Relaxed structures: RuNi7

In RuNi7, one Ru atom in 4 was replaced by Pd, Ir or Pt. All runs used one cell of 32 atoms, in which the atoms and the lattice relaxed.

Pd substituting for Ru in RuNi7 (Fm-3m), 1 in 4, spin-polarized, relaxed in r2SCAN:
{"group": "Pm-3m", "cell": {"a": 7.084}, "sites": [["Ni", "1a", 0, 0, 0], ["Ni", "3c", 0, 0.5, 0.5], ["Ni", "12i", 0, 0.2491, 0.2491], ["Ni", "12j", 0.248, 0.248, 0.5], ["Pd", "1b", 0.5, 0.5, 0.5], ["Ru", "3d", 0, 0, 0.5]]}

Pd substituting for Ru in RuNi7 (Fm-3m), 1 in 4, spin-polarized, relaxed in PBEsol:
{"group": "Pm-3m", "cell": {"a": 7.029}, "sites": [["Ni", "1a", 0, 0, 0], ["Ni", "3c", 0, 0.5, 0.5], ["Ni", "12i", 0, 0.2497, 0.2497], ["Ni", "12j", 0.2473, 0.2473, 0.5], ["Pd", "1b", 0.5, 0.5, 0.5], ["Ru", "3d", 0, 0, 0.5]]}

Ir substituting for Ru in RuNi7 (Fm-3m), 1 in 4, spin-polarized, relaxed in r2SCAN:
{"group": "Pm-3m", "cell": {"a": 7.086}, "sites": [["Ir", "1b", 0.5, 0.5, 0.5], ["Ni", "1a", 0, 0, 0], ["Ni", "3c", 0, 0.5, 0.5], ["Ni", "12i", 0, 0.2496, 0.2496], ["Ni", "12j", 0.2496, 0.2496, 0.5], ["Ru", "3d", 0, 0, 0.5]]}

Ir substituting for Ru in RuNi7 (Fm-3m), 1 in 4, spin-polarized, relaxed in PBEsol:
{"group": "Pm-3m", "cell": {"a": 7.029}, "sites": [["Ir", "1b", 0.5, 0.5, 0.5], ["Ni", "1a", 0, 0, 0], ["Ni", "3c", 0, 0.5, 0.5], ["Ni", "12i", 0, 0.2498, 0.2498], ["Ni", "12j", 0.2491, 0.2491, 0.5], ["Ru", "3d", 0, 0, 0.5]]}

Pt substituting for Ru in RuNi7 (Fm-3m), 1 in 4, spin-polarized, relaxed in r2SCAN:
{"group": "Pm-3m", "cell": {"a": 7.09}, "sites": [["Ni", "1a", 0, 0, 0], ["Ni", "3c", 0, 0.5, 0.5], ["Ni", "12i", 0, 0.249, 0.249], ["Ni", "12j", 0.2479, 0.2479, 0.5], ["Pt", "1b", 0.5, 0.5, 0.5], ["Ru", "3d", 0, 0, 0.5]]}

Pt substituting for Ru in RuNi7 (Fm-3m), 1 in 4, spin-polarized, relaxed in PBEsol:
{"group": "Pm-3m", "cell": {"a": 7.035}, "sites": [["Ni", "1a", 0, 0, 0], ["Ni", "3c", 0, 0.5, 0.5], ["Ni", "12i", 0, 0.2495, 0.2495], ["Ni", "12j", 0.2472, 0.2472, 0.5], ["Pt", "1b", 0.5, 0.5, 0.5], ["Ru", "3d", 0, 0, 0.5]]}
